Relaxed structures: HgGeSe2

Films of HgGeSe2 with (100) faces were cut to different thicknesses. Each has the bulk's composition, and bare surfaces. Indices refer to the conventional cell of the ordered crystal (Pmn21). The in-plane lattice was held at the bulk's, and all atoms relaxed.

The (100) surface of HgGeSe2 (Pmn21), 3.9 Å film, relaxed in PBEsol (GPAW):
8
Lattice="4.5197 0 0 0 10.5555 0 0 0 14.9608" pbc="T T F"
Se 3.39 8.389 5.891
Se 3.39 2.362 6.199
Ge 1.13 9.186 6.951
Hg 1.13 1.174 7.172
Hg 3.39 6.452 7.789
Ge 3.389 3.908 8.01
Se 1.13 7.639 8.762
Se 1.13 3.111 9.07

The (100) surface of HgGeSe2 (Pmn21), 5.9 Å film, relaxed in PBEsol (GPAW):
12
Lattice="4.5197 0 0 0 10.5555 0 0 0 16.9217" pbc="T T F"
Se 2.976 1.905 6.209
Se 3.787 9.079 6.403
Hg 3.399 6.58 6.671
Ge 3.44 4.006 6.99
Hg 2.084 0.664 8.461
Se 0.904 3.558 8.461
Se 1.215 6.809 8.461
Ge 0.522 9.162 8.461
Ge 3.44 4.006 9.932
Hg 3.399 6.58 10.251
Se 3.787 9.079 10.518
Se 2.976 1.905 10.713

The (100) surface of HgGeSe2 (Pmn21), 7.8 Å film, relaxed in PBEsol (GPAW):
16
Lattice="4.5197 0 0 0 10.5555 0 0 0 18.8825" pbc="T T F"
Se 3.432 8.811 5.89
Se 3.314 2.08 6.245
Hg 3.3 6.425 6.851
Hg 1.242 1.01 7.491
Ge 3.389 4.01 7.626
Ge 0.291 9.207 7.737
Se 1.135 7.122 8.553
Se 1.094 3.557 8.865
Se 3.425 8.835 10.018
Se 3.384 1.845 10.33
Ge 4.229 3.929 11.146
Ge 1.131 9.288 11.256
Hg 3.278 6.288 11.392
Hg 1.22 1.147 12.032
Se 1.205 7.358 12.637
Se 1.088 3.533 12.992

The (100) surface of HgGeSe2 (Pmn21), 9.8 Å film, relaxed in PBEsol (GPAW):
20
Lattice="4.5197 0 0 0 10.5555 0 0 0 20.8433" pbc="T T F"
Se 2.883 2.058 6.001
Se 3.742 9.127 6.416
Hg 3.311 6.623 6.713
Ge 3.389 4.053 6.998
Hg 1.98 0.793 8.206
Se 0.925 3.566 8.413
Ge 0.576 9.188 8.382
Se 1.167 6.83 8.455
Se 3.388 1.63 10.422
Ge 4.023 3.988 10.422
Hg 3.038 6.394 10.422
Se 3.609 9.07 10.422
Se 0.925 3.566 12.43
Se 1.167 6.83 12.388
Ge 0.576 9.188 12.461
Hg 1.98 0.793 12.638
Ge 3.389 4.053 13.845
Hg 3.311 6.623 14.13
Se 3.742 9.127 14.428
Se 2.883 2.058 14.843
